Relaxed structures: Zr2Nb

In Zr2Nb, every Nb atom was replaced by Ti or Mo. Each began in the structure of Zr2Nb, and the atoms and the lattice relaxed within its symmetry.

Zr2Nb (Cmcm), relaxed in PBEsol (our DFT code):
{"group": "Cmcm", "cell": {"a": 4.78, "b": 10.458, "c": 4.903}, "sites": [["Nb", "4c", 0, 0.237, 0.25], ["Zr", "4c", 0, 0.0901, 0.75], ["Zr", "4c", 0, 0.4002, 0.75]]}

Zr2Nb (Cmcm), relaxed in r2SCAN (our DFT code):
{"group": "Cmcm", "cell": {"a": 4.858, "b": 10.503, "c": 5.046}, "sites": [["Nb", "4c", 0, 0.2299, 0.25], ["Zr", "4c", 0, 0.0871, 0.75], ["Zr", "4c", 0, 0.3933, 0.75]]}

Zr2Nb (Cmcm), relaxed in OFR2 (VASP):
{"group": "Cmcm", "cell": {"a": 4.828, "b": 10.454, "c": 4.966}, "sites": [["Nb", "4c", 0, 0.2336, 0.25], ["Zr", "4c", 0, 0.0892, 0.75], ["Zr", "4c", 0, 0.397, 0.75]]}

Zr2Nb (Cmcm), relaxed in HSEsol (our DFT code):
{"group": "Cmcm", "cell": {"a": 4.773, "b": 10.412, "c": 5.027}, "sites": [["Nb", "4c", 0, 0.2273, 0.25], ["Zr", "4c", 0, 0.0847, 0.75], ["Zr", "4c", 0, 0.3906, 0.75]]}

Zr2Nb (Cmcm), relaxed in HSE06 (our DFT code):
{"group": "Cmcm", "cell": {"a": 4.837, "b": 10.467, "c": 5.071}, "sites": [["Nb", "4c", 0, 0.2269, 0.25], ["Zr", "4c", 0, 0.0848, 0.75], ["Zr", "4c", 0, 0.3901, 0.75]]}

Zr2Ti (I4/mmm), unstable to distortion according to a learned potential, relaxed in PBEsol (our DFT code):
{"group": "I4/mmm", "cell": {"a": 3.604, "c": 9.311}, "sites": [["Ti", "2b", 0, 0, 0.5], ["Zr", "4e", 0, 0, 0.1596]]}

Zr2Ti (I4/mmm), unstable to distortion according to a learned potential, relaxed in r2SCAN (our DFT code):
{"group": "I4/mmm", "cell": {"a": 3.644, "c": 9.511}, "sites": [["Ti", "2b", 0, 0, 0.5], ["Zr", "4e", 0, 0, 0.1586]]}

Zr2Ti (started in I4/mmm), unstable to distortion according to a learned potential, relaxed in OFR2 (VASP):
{"group": "Fmmm", "cell": {"a": 5.124, "b": 5.128, "c": 9.409}, "sites": [["Ti", "4b", 0, 0, 0.5], ["Zr", "8i", 0, 0, 0.1592]]}

Zr2Mo (Fmmm), relaxed in PBEsol (our DFT code):
{"group": "Fmmm", "cell": {"a": 4.728, "b": 4.749, "c": 10.384}, "sites": [["Mo", "4b", 0, 0, 0.5], ["Zr", "8i", 0, 0, 0.1504]]}

Zr2Mo (Fmmm), relaxed in r2SCAN (our DFT code):
{"group": "Fmmm", "cell": {"a": 4.807, "b": 4.814, "c": 10.545}, "sites": [["Mo", "4b", 0, 0, 0.5], ["Zr", "8i", 0, 0, 0.1477]]}

Zr2Mo (Fmmm), relaxed in OFR2 (VASP):
{"group": "Fmmm", "cell": {"a": 4.767, "b": 4.775, "c": 10.464}, "sites": [["Mo", "4b", 0, 0, 0.5], ["Zr", "8i", 0, 0, 0.1491]]}

Zr2Mo (Fmmm), relaxed in HSEsol (our DFT code):
{"group": "Fmmm", "cell": {"a": 4.704, "b": 4.819, "c": 10.551}, "sites": [["Mo", "4b", 0, 0, 0.5], ["Zr", "8i", 0, 0, 0.1446]]}

Zr2Mo (Fmmm), relaxed in HSE06 (our DFT code):
{"group": "Fmmm", "cell": {"a": 4.716, "b": 4.873, "c": 10.733}, "sites": [["Mo", "4b", 0, 0, 0.5], ["Zr", "8i", 0, 0, 0.143]]}
